Relaxed structures: W4S5Se3

Biaxial strain was applied to W4S5Se3 in the (0001) plane. Positive strain is tensile. The atoms and the rest of the lattice relaxed, so that the only stress is the imposed one.

W4S5Se3 (P3m1), -1% biaxial strain in the (0001) plane, relaxed in PBE+D3(BJ) (VASP):
{"group": "P3m1", "cell": {"a": 3.168, "c": 24.853}, "sites": [["S", "1b", "1/3", "2/3", 0.3059], ["S", "1b", "1/3", "2/3", 0.8102], ["S", "1c", "2/3", "1/3", 0.0624], ["S", "1c", "2/3", "1/3", 0.1887], ["S", "1c", "2/3", "1/3", 0.6933], ["Se", "1b", "1/3", "2/3", 0.4385], ["Se", "1b", "1/3", "2/3", 0.9429], ["Se", "1c", "2/3", "1/3", 0.5606], ["W", "1b", "1/3", "2/3", 0.1256], ["W", "1b", "1/3", "2/3", 0.6306], ["W", "1c", "2/3", "1/3", 0.3685], ["W", "1c", "2/3", "1/3", 0.8729]]}

W4S5Se3 (P3m1), -2% biaxial strain in the (0001) plane, relaxed in PBE+D3(BJ) (VASP):
{"group": "P3m1", "cell": {"a": 3.136, "c": 24.939}, "sites": [["S", "1b", "1/3", "2/3", 0.3055], ["S", "1b", "1/3", "2/3", 0.8099], ["S", "1c", "2/3", "1/3", 0.0622], ["S", "1c", "2/3", "1/3", 0.189], ["S", "1c", "2/3", "1/3", 0.6936], ["Se", "1b", "1/3", "2/3", 0.4388], ["Se", "1b", "1/3", "2/3", 0.9432], ["Se", "1c", "2/3", "1/3", 0.5604], ["W", "1b", "1/3", "2/3", 0.1256], ["W", "1b", "1/3", "2/3", 0.6306], ["W", "1c", "2/3", "1/3", 0.3685], ["W", "1c", "2/3", "1/3", 0.8729]]}

W4S5Se3 (P3m1), -3% biaxial strain in the (0001) plane, relaxed in PBE+D3(BJ) (VASP):
{"group": "P3m1", "cell": {"a": 3.104, "c": 25.03}, "sites": [["S", "1b", "1/3", "2/3", 0.3052], ["S", "1b", "1/3", "2/3", 0.8097], ["S", "1c", "2/3", "1/3", 0.0619], ["S", "1c", "2/3", "1/3", 0.1892], ["S", "1c", "2/3", "1/3", 0.6938], ["Se", "1b", "1/3", "2/3", 0.439], ["Se", "1b", "1/3", "2/3", 0.9435], ["Se", "1c", "2/3", "1/3", 0.5601], ["W", "1b", "1/3", "2/3", 0.1256], ["W", "1b", "1/3", "2/3", 0.6306], ["W", "1c", "2/3", "1/3", 0.3685], ["W", "1c", "2/3", "1/3", 0.8729]]}

W4S5Se3 (P3m1), -3% biaxial strain in the (0001) plane, other dimensions held, relaxed in PBE+D3(BJ) (VASP):
{"group": "P3m1", "cell": {"a": 3.104, "c": 24.77}, "sites": [["S", "1b", "1/3", "2/3", 0.3046], ["S", "1b", "1/3", "2/3", 0.8091], ["S", "1c", "2/3", "1/3", 0.0613], ["S", "1c", "2/3", "1/3", 0.1898], ["S", "1c", "2/3", "1/3", 0.6945], ["Se", "1b", "1/3", "2/3", 0.4396], ["Se", "1b", "1/3", "2/3", 0.9441], ["Se", "1c", "2/3", "1/3", 0.5595], ["W", "1b", "1/3", "2/3", 0.1256], ["W", "1b", "1/3", "2/3", 0.6307], ["W", "1c", "2/3", "1/3", 0.3684], ["W", "1c", "2/3", "1/3", 0.8729]]}
